Computed properties of TiFe3Ge8 (C222)

This crystal was derived from MnFe3Ge8 (C222; itself made from FeGe2 by substitution) by replacing Mn by Ti.

Method
The DFT code relaxed the cell in LDA, with the DFT code's soft PAW datasets, plane waves to 420 eV, Gaussian smearing of 0.1 eV. A copy was also relaxed with the machine-learned potential SevenNet-0.

Computing times, on virtual CPUs of a shared Intel Xeon (Granite Rapids) server
Method | k-points | One run
LDA | 8×8×4 | 98 s on 12 CPUs
SevenNet-0 | n/a | under 1 s on 1 CPU
One run is the wall time to compute the 12-atom cell from scratch, at fixed geometry with those k-points, plus any analysis of its bands, orbitals and charges, which differs between methods.

The density of states is a broadened average over interpolated bands, and can be 20% or more from the value at the Fermi level itself. The spins were started parallel, and another order may lie lower.

Structure
The crystal is orthorhombic (C222). Its primitive cell in POSCAR format:
TiFe3Ge8
1.0
-4.1839 0 2.445
4.1839 0 2.445
0 8.2607 0
Ti Fe Ge
1 3 8
Direct
0.5 0.5 0
0 0 0
0.5 0.5 0.5
0 0 0.5
0.5 0 0.5894
0.8495 0.6613 0.7408
0.1505 0.3387 0.7408
0.5 0 0.9028
0 0.5 0.0972
0.3387 0.1505 0.2592
0.6613 0.8495 0.2592
0 0.5 0.4106

Properties
Property | Method and value
Formation energy (eV/atom) | LDA gives −0.175, SevenNet-0 gives −0.167
Spin moment per atom (μB) | LDA gives 0.18
Volume per atom (Å³) | LDA gives 14.08, SevenNet-0 gives 15.51
Density of states within 0.4 eV of E_F (states/eV per atom) | LDA gives 0.65

It has no band gap in LDA.

Stability
At 0 K, SevenNet-0 finds it unstable, with imaginary vibration at the zone centre (down to 83i cm⁻¹).